Relaxed structures: MgCd6Se3Te4

In MgCd6Se3Te4, one Cd atom in 18 (site 5 of 6) was replaced by In or Bi. All runs used one cell of 42 atoms, in which the atoms and the lattice relaxed.

MgCd6Se3Te4 (R3m), relaxed in r2SCAN:
{"group": "R3m", "cell": {"a": 4.5, "c": 76.992}, "sites": [["Cd", "3a", 0, 0, 0.1418], ["Cd", "3a", 0, 0, 0.2872], ["Cd", "3a", 0, 0, 0.4306], ["Cd", "3a", 0, 0, 0.5702], ["Cd", "3a", 0, 0, 0.7134], ["Cd", "3a", 0, 0, 0.8589], ["Mg", "3a", 0, 0, 0.9975], ["Se", "3a", 0, 0, 0.1074], ["Se", "3a", 0, 0, 0.5357], ["Se", "3a", 0, 0, 0.9641], ["Te", "3a", 0, 0, 0.2504], ["Te", "3a", 0, 0, 0.3938], ["Te", "3a", 0, 0, 0.6767], ["Te", "3a", 0, 0, 0.8221]]}

MgCd6Se3Te4 (R3m), relaxed in PBEsol:
{"group": "R3m", "cell": {"a": 4.461, "c": 76.32}, "sites": [["Cd", "3a", 0, 0, 0.1411], ["Cd", "3a", 0, 0, 0.2863], ["Cd", "3a", 0, 0, 0.4299], ["Cd", "3a", 0, 0, 0.5693], ["Cd", "3a", 0, 0, 0.713], ["Cd", "3a", 0, 0, 0.8581], ["Mg", "3a", 0, 0, 0.0025], ["Se", "3a", 0, 0, 0.0362], ["Se", "3a", 0, 0, 0.4644], ["Se", "3a", 0, 0, 0.8925], ["Te", "3a", 0, 0, 0.1779], ["Te", "3a", 0, 0, 0.3229], ["Te", "3a", 0, 0, 0.606], ["Te", "3a", 0, 0, 0.7497]]}

MgCd6Se3Te4 (R3m), relaxed in r2SCAN+D4:
{"group": "R3m", "cell": {"a": 4.482, "c": 76.685}, "sites": [["Cd", "3a", 0, 0, 0.141], ["Cd", "3a", 0, 0, 0.2866], ["Cd", "3a", 0, 0, 0.4299], ["Cd", "3a", 0, 0, 0.5693], ["Cd", "3a", 0, 0, 0.7128], ["Cd", "3a", 0, 0, 0.8582], ["Mg", "3a", 0, 0, 0.0025], ["Se", "3a", 0, 0, 0.0359], ["Se", "3a", 0, 0, 0.4643], ["Se", "3a", 0, 0, 0.8926], ["Te", "3a", 0, 0, 0.1779], ["Te", "3a", 0, 0, 0.3233], ["Te", "3a", 0, 0, 0.6062], ["Te", "3a", 0, 0, 0.7496]]}

MgCd6Se3Te4 (R3m), relaxed in HSE12s:
{"group": "R3m", "cell": {"a": 4.501, "c": 77.09}, "sites": [["Cd", "3a", 0, 0, 0.1411], ["Cd", "3a", 0, 0, 0.2866], ["Cd", "3a", 0, 0, 0.4298], ["Cd", "3a", 0, 0, 0.5695], ["Cd", "3a", 0, 0, 0.7128], ["Cd", "3a", 0, 0, 0.8582], ["Mg", "3a", 0, 0, 0.0025], ["Se", "3a", 0, 0, 0.0358], ["Se", "3a", 0, 0, 0.4642], ["Se", "3a", 0, 0, 0.8926], ["Te", "3a", 0, 0, 0.1779], ["Te", "3a", 0, 0, 0.3233], ["Te", "3a", 0, 0, 0.6063], ["Te", "3a", 0, 0, 0.7496]]}

In substituting for Cd (site 5 of 6) in MgCd6Se3Te4 (R3m), 1 in 18, spin-polarized, relaxed in r2SCAN:
42
Lattice="-0.0001 -7.8271 0 -6.7783 3.9135 -0.0001 2.2593 -1.3044 -25.6571" pbc="T T T"
Te -2.258 -3.912 -24.903
Te -4.521 0.001 -24.902
Te 0 -0.002 -24.903
Cd -0.001 -7.812 -22.087
Cd -2.273 -3.921 -22.087
Cd -4.507 -0.007 -22.087
Te -4.519 -2.609 -21.022
Te -0.001 -2.609 -21.024
Te -2.26 1.305 -21.022
Cd -4.519 -2.609 -18.19
Cd -2.259 1.304 -18.19
In 0 -2.609 -18.11
Se 0 -5.28 -17.378
Se -4.465 -5.187 -17.378
Se -2.313 -1.274 -17.378
Cd -4.51 -5.213 -14.697
Cd 0 -5.229 -14.697
Cd -2.269 -1.299 -14.697
Te -2.252 -3.909 -13.681
Te -4.526 0.004 -13.681
Te 0 -0.008 -13.681
Cd -2.258 -3.913 -10.818
Cd -4.52 0.001 -10.818
Cd 0 -0.002 -10.818
Se -4.519 -2.609 -10.08
Se 0 -2.609 -10.074
Se -2.259 1.304 -10.08
Cd -4.519 -2.609 -7.421
Cd 0 -2.609 -7.416
Cd -2.259 1.304 -7.421
Te -4.518 -5.218 -6.389
Te 0 -5.219 -6.389
Te -2.26 -1.304 -6.388
Cd 0 -5.218 -3.554
Cd -2.26 -1.304 -3.552
Cd -4.519 2.609 -3.554
Se -2.259 -3.914 -2.779
Se -4.52 0 -2.778
Se 0 0 -2.779
Mg 0.001 -7.826 -0.218
Mg -2.26 -3.915 -0.218
Mg -4.521 0.001 -0.218

In substituting for Cd (site 5 of 6) in MgCd6Se3Te4 (R3m), 1 in 18, spin-polarized, relaxed in PBEsol:
42
Lattice="-0.0001 -7.7571 0.0001 -6.7177 3.8785 -0.0002 2.2388 -1.2926 -25.448" pbc="T T T"
Te -2.238 -3.878 -24.68
Te -4.48 0.001 -24.68
Te 0 -0.002 -24.68
Cd 0 -7.739 -21.894
Cd -2.255 -3.887 -21.895
Cd -4.463 -0.009 -21.894
Te -0.001 -2.585 -20.859
Te -4.479 -2.586 -20.839
Te -2.24 1.293 -20.839
Cd -4.478 -2.586 -18.033
In 0 -2.586 -17.968
Cd -2.239 1.293 -18.033
Se 0 -5.232 -17.227
Se -4.426 -5.141 -17.227
Se -2.291 -1.263 -17.227
Cd -4.472 -5.167 -14.571
Cd -0.001 -5.18 -14.571
Cd -2.247 -1.288 -14.571
Te -2.234 -3.875 -13.564
Te -4.485 0.004 -13.564
Te -0.001 -0.007 -13.564
Cd -2.238 -3.878 -10.732
Cd -4.48 0.001 -10.732
Cd 0 -0.001 -10.732
Se -4.479 -2.586 -10.001
Se 0 -2.586 -9.995
Se -2.239 1.293 -10.001
Cd -4.479 -2.586 -7.365
Cd 0 -2.585 -7.36
Cd -2.239 1.293 -7.365
Te -4.478 -5.171 -6.346
Te 0 -5.172 -6.346
Te -2.24 -1.292 -6.345
Cd 0 -5.172 -3.537
Cd -2.24 -1.293 -3.537
Cd -4.478 2.586 -3.537
Se -2.239 -3.879 -2.781
Se -4.479 0 -2.781
Se 0 0 -2.781
Mg 0.001 -7.757 -0.222
Mg -2.239 -3.88 -0.222
Mg -4.48 0.001 -0.222

In substituting for Cd (site 5 of 6) in MgCd6Se3Te4 (R3m), 1 in 18, spin-polarized, relaxed in r2SCAN+D4:
42
Lattice="0 -7.7962 0 -6.7516 3.8981 -0.0001 2.2504 -1.2993 -25.5479" pbc="T T T"
Te -2.248 -3.897 -24.798
Te -4.504 0.002 -24.798
Te 0 -0.003 -24.798
Cd 0 -7.784 -21.993
Cd -2.262 -3.904 -21.993
Cd -4.491 -0.006 -21.992
Te -4.501 -2.599 -20.932
Te 0 -2.598 -20.927
Te -2.251 1.3 -20.932
Cd -4.501 -2.599 -18.111
Cd -2.25 1.299 -18.111
In 0 -2.599 -18.024
Se 0 -5.261 -17.305
Se -4.446 -5.166 -17.305
Se -2.305 -1.268 -17.305
Cd -4.492 -5.192 -14.635
Cd 0 -5.208 -14.635
Cd -2.26 -1.294 -14.635
Te -2.243 -3.894 -13.621
Te -4.509 0.004 -13.621
Te 0 -0.008 -13.621
Cd -2.249 -3.897 -10.771
Cd -4.503 0.001 -10.771
Cd 0 -0.002 -10.771
Se -4.501 -2.599 -10.041
Se 0 -2.599 -10.035
Se -2.25 1.299 -10.041
Cd -4.501 -2.599 -7.392
Cd 0 -2.598 -7.386
Cd -2.251 1.299 -7.392
Te -4.5 -5.197 -6.362
Te 0 -5.199 -6.362
Te -2.252 -1.299 -6.361
Cd 0 -5.198 -3.538
Cd -2.251 -1.299 -3.536
Cd -4.501 2.599 -3.538
Se -2.25 -3.898 -2.769
Se -4.502 0 -2.769
Se 0 0 -2.769
Mg 0.002 -7.795 -0.217
Mg -2.25 -3.9 -0.217
Mg -4.503 0.001 -0.217

In substituting for Cd (site 5 of 6) in MgCd6Se3Te4 (R3m), 1 in 18, spin-polarized, relaxed in HSE12s:
42
Lattice="0.001 -7.8293 -0.0002 -6.7818 3.9155 0.0004 2.2618 -1.3058 -25.6861" pbc="T T T"
Te -2.256 -3.915 -24.93
Te -4.52 0 -24.931
Te 0.002 -0.003 -24.93
Cd 0.003 -7.81 -22.104
Cd -2.276 -3.925 -22.104
Cd -4.5 -0.011 -22.105
Te 0.004 -2.612 -21.059
Te -4.519 -2.611 -21.041
Te -2.258 1.304 -21.041
Cd -2.261 -6.523 -18.19
Cd -4.523 -2.609 -18.189
In -0.002 -2.609 -18.152
Se -4.496 -5.206 -17.398
Se 0.002 -5.247 -17.399
Se -2.286 -1.29 -17.398
Cd -4.517 -5.218 -14.723
Cd 0.001 -5.223 -14.723
Cd -2.263 -1.303 -14.723
Te -2.258 -3.914 -13.699
Te -4.522 0.001 -13.698
Te 0.001 -0.002 -13.699
Cd -2.259 -3.914 -10.849
Cd -4.522 0.001 -10.848
Cd 0 -0.001 -10.849
Se -4.52 -2.61 -10.086
Se 0.001 -2.61 -10.083
Se -2.26 1.305 -10.086
Cd -4.52 -2.609 -7.427
Cd 0 -2.61 -7.425
Cd -2.26 1.305 -7.427
Te 0.001 -5.22 -6.395
Te -2.26 -1.305 -6.395
Te -4.52 2.61 -6.394
Cd 0.001 -5.22 -3.559
Cd -2.26 -1.305 -3.558
Cd -4.521 2.61 -3.558
Se -2.26 -3.914 -2.776
Se -4.521 0 -2.776
Se 0 0 -2.776
Mg 0.003 -7.828 -0.21
Mg -2.26 -3.917 -0.21
Mg -4.522 0.001 -0.21

Bi substituting for Cd (site 5 of 6) in MgCd6Se3Te4 (R3m), 1 in 18, spin-polarized, relaxed in r2SCAN:
42
Lattice="-0.0073 -7.8544 0.0018 -6.7912 3.9209 -0.0037 2.2534 -1.301 -25.6921" pbc="T T T"
Te -0.042 -7.829 -24.955
Te -2.308 -3.912 -24.956
Te -4.555 0.011 -24.993
Cd -4.552 0.008 -22.176
Cd -0.079 -7.739 -22.129
Cd -2.404 -3.925 -22.131
Te -0.07 -2.579 -21.229
Te -4.604 -2.57 -21.04
Te -2.345 1.343 -21.04
Bi 0.521 -2.92 -18.298
Cd -4.471 -2.53 -18.182
Cd -2.313 1.208 -18.182
Se -2.285 -1.3 -17.417
Se -0.026 -5.553 -17.288
Se -4.271 -5.064 -17.29
Cd -2.303 -1.29 -14.796
Cd -0.029 -5.268 -14.63
Cd -4.52 -5.204 -14.632
Te -2.258 -3.878 -13.658
Te -4.545 0.005 -13.692
Te -0.039 -0.034 -13.658
Cd -2.273 -3.913 -10.821
Cd -4.539 0.001 -10.845
Cd -0.016 -0.005 -10.821
Se -2.287 -6.537 -10.08
Se -4.549 -2.614 -10.081
Se -0.006 -2.616 -10.06
Cd -4.548 -2.612 -7.428
Cd -0.011 -2.613 -7.408
Cd -2.28 1.316 -7.428
Te -4.548 -5.227 -6.395
Te -0.023 -5.231 -6.393
Te -2.283 -1.301 -6.403
Cd -0.023 -5.226 -3.562
Cd -2.283 -1.301 -3.573
Cd -4.546 2.625 -3.565
Se -2.29 -3.916 -2.793
Se -4.546 0.005 -2.798
Se -0.022 0.012 -2.793
Mg -0.03 -7.838 -0.226
Mg -2.294 -3.917 -0.227
Mg -4.542 0.003 -0.233

Bi substituting for Cd (site 5 of 6) in MgCd6Se3Te4 (R3m), 1 in 18, spin-polarized, relaxed in PBEsol (doubtful):
42
Lattice="-0.0318 -7.7986 -0.0064 -6.7061 3.8718 0.0128 2.2716 -1.3115 -25.4221" pbc="T T T"
Te -4.457 -0.033 -24.707
Te -2.227 -3.918 -24.64
Te 0.022 -0.021 -24.64
Cd -0.025 -7.753 -21.855
Cd -4.428 -0.049 -21.935
Cd -2.293 -3.937 -21.848
Te 0.017 -2.616 -20.899
Te -4.494 -2.597 -20.812
Te -2.254 1.282 -20.812
Bi 0.429 -2.853 -17.961
Cd -4.469 -2.438 -18.001
Cd -2.38 1.18 -18.001
Se -2.206 -1.332 -17.271
Se -0.118 -5.535 -17.132
Se -4.26 -4.965 -17.125
Cd -2.239 -1.313 -14.636
Cd -0.022 -5.253 -14.494
Cd -4.456 -5.189 -14.488
Te -4.471 -0.024 -13.581
Te -2.222 -3.873 -13.518
Te -0.014 -0.048 -13.518
Cd -2.242 -3.904 -10.698
Cd -4.471 -0.024 -10.743
Cd 0.004 -0.015 -10.698
Se -4.493 -2.615 -9.986
Se 0.004 -2.608 -9.974
Se -2.239 1.29 -9.986
Cd -4.485 -2.616 -7.352
Cd -2.234 1.284 -7.352
Cd 0.005 -2.608 -7.342
Te -4.501 -5.211 -6.339
Te -0.026 -5.204 -6.345
Te -2.244 -1.31 -6.341
Cd -0.022 -5.199 -3.539
Cd -2.242 -1.311 -3.534
Cd -4.471 2.582 -3.527
Se -0.038 -7.791 -2.788
Se -2.266 -3.907 -2.781
Se -4.484 -0.017 -2.783
Mg -0.031 -7.779 -0.23
Mg -2.273 -3.919 -0.224
Mg -4.474 -0.023 -0.227

Bi substituting for Cd (site 5 of 6) in MgCd6Se3Te4 (R3m), 1 in 18, spin-polarized, relaxed in r2SCAN+D4:
42
Lattice="-0.0053 -7.8168 0.0064 -6.7616 3.9038 -0.0127 2.2177 -1.2804 -25.5927" pbc="T T T"
Te -0.077 -7.768 -24.859
Te -2.336 -3.872 -24.865
Te -4.571 0.033 -24.903
Cd -4.586 0.041 -22.092
Cd -0.125 -7.671 -22.042
Cd -2.444 -3.879 -22.048
Te -0.125 -2.534 -21.154
Te -4.63 -2.529 -20.958
Te -2.383 1.364 -20.958
Bi 0.558 -2.929 -18.249
Cd -4.442 -2.518 -18.112
Cd -2.297 1.196 -18.112
Se -2.245 -1.311 -17.371
Se -0.019 -5.535 -17.207
Se -4.241 -5.039 -17.213
Cd -2.292 -1.283 -14.761
Cd -4.508 -5.175 -14.573
Cd -0.035 -5.235 -14.567
Te -2.255 -3.851 -13.601
Te -4.523 0.005 -13.647
Te -0.05 -0.032 -13.601
Cd -2.266 -3.889 -10.78
Cd -4.521 0.004 -10.816
Cd -0.022 -0.003 -10.78
Se -2.28 -6.501 -10.041
Se -4.534 -2.598 -10.048
Se -0.008 -2.602 -10.021
Cd -4.535 -2.594 -7.405
Cd -0.016 -2.597 -7.38
Cd -2.278 1.315 -7.405
Te -4.534 -5.196 -6.37
Te -0.03 -5.202 -6.363
Te -2.28 -1.29 -6.382
Cd -2.283 -1.289 -3.563
Cd -4.536 2.619 -3.557
Cd -0.032 -5.195 -3.544
Se -2.289 -3.89 -2.783
Se -4.536 0.012 -2.792
Se -0.033 0.017 -2.783
Mg -2.293 -3.889 -0.225
Mg -4.532 0.01 -0.234
Mg -0.036 0.021 -0.225

Bi substituting for Cd (site 5 of 6) in MgCd6Se3Te4 (R3m), 1 in 18, spin-polarized, relaxed in HSE12s:
42
Lattice="-0.004 -7.8506 0.0033 -6.7929 3.9219 -0.0067 2.2453 -1.2963 -25.7434" pbc="T T T"
Te -0.051 -7.814 -25.006
Te -2.322 -3.904 -25.009
Te -4.566 0.018 -25.047
Cd -0.082 -7.726 -22.174
Cd -2.414 -3.921 -22.178
Cd -4.558 0.014 -22.223
Te -0.079 -2.572 -21.304
Te -4.609 -2.563 -21.083
Te -2.352 1.346 -21.083
Bi 0.541 -2.93 -18.383
Cd -4.465 -2.54 -18.214
Cd -2.299 1.211 -18.214
Se -2.293 -1.294 -17.439
Se -0.013 -5.532 -17.32
Se -4.279 -5.078 -17.323
Cd -2.306 -1.286 -14.817
Cd -0.027 -5.26 -14.665
Cd -4.522 -5.202 -14.668
Te -2.261 -3.878 -13.685
Te -4.549 0.009 -13.712
Te -0.039 -0.03 -13.685
Cd -2.277 -3.908 -10.852
Cd -4.545 0.007 -10.87
Cd -0.021 0 -10.852
Se -2.287 -6.53 -10.09
Se -4.552 -2.609 -10.094
Se -0.012 -2.611 -10.073
Cd -4.552 -2.608 -7.44
Cd -0.016 -2.609 -7.422
Cd -2.285 1.319 -7.44
Te -4.551 -5.221 -6.404
Te -0.024 -5.225 -6.4
Te -2.287 -1.297 -6.412
Cd -0.026 -5.221 -3.568
Cd -2.288 -1.297 -3.582
Cd -4.552 2.628 -3.574
Se -2.293 -3.91 -2.794
Se -4.55 0.01 -2.799
Se -0.027 0.014 -2.794
Mg -2.297 -3.909 -0.226
Mg -4.545 0.007 -0.232
Mg -0.03 0.018 -0.226

Bi substituting for Cd (site 5 of 6) in MgCd6Se3Te4 (R3m), 1 in 18, spin-polarized, relaxed in HSE06:
42
Lattice="-0.0036 -7.8546 0.0034 -6.7969 3.9242 -0.0068 2.2463 -1.2969 -25.7547" pbc="T T T"
Te -4.569 0.019 -25.057
Te -0.051 -7.818 -25.015
Te -2.323 -3.905 -25.018
Cd -0.083 -7.728 -22.183
Cd -2.417 -3.923 -22.187
Cd -4.561 0.014 -22.233
Te -0.079 -2.573 -21.315
Te -4.612 -2.563 -21.092
Te -2.355 1.347 -21.092
Bi 0.544 -2.933 -18.393
Cd -4.467 -2.537 -18.222
Cd -2.305 1.209 -18.222
Se -2.287 -1.298 -17.449
Se -0.014 -5.536 -17.327
Se -4.281 -5.079 -17.33
Cd -2.31 -1.285 -14.825
Cd -0.028 -5.262 -14.669
Cd -4.525 -5.204 -14.672
Te -2.263 -3.878 -13.692
Te -4.552 0.009 -13.718
Te -0.041 -0.03 -13.692
Cd -2.278 -3.91 -10.858
Cd -4.548 0.007 -10.875
Cd -0.021 0 -10.858
Se -2.288 -6.533 -10.095
Se -4.555 -2.61 -10.098
Se -0.012 -2.612 -10.078
Cd -4.554 -2.609 -7.442
Cd -0.016 -2.61 -7.424
Cd -2.286 1.32 -7.442
Te -4.553 -5.224 -6.407
Te -0.024 -5.228 -6.404
Te -2.288 -1.298 -6.416
Cd -0.026 -5.223 -3.57
Cd -2.289 -1.297 -3.584
Cd -4.554 2.63 -3.577
Se -2.294 -3.912 -2.796
Se -4.553 0.01 -2.802
Se -0.027 0.014 -2.796
Mg -2.299 -3.911 -0.225
Mg -4.547 0.007 -0.231
Mg -0.03 0.018 -0.225
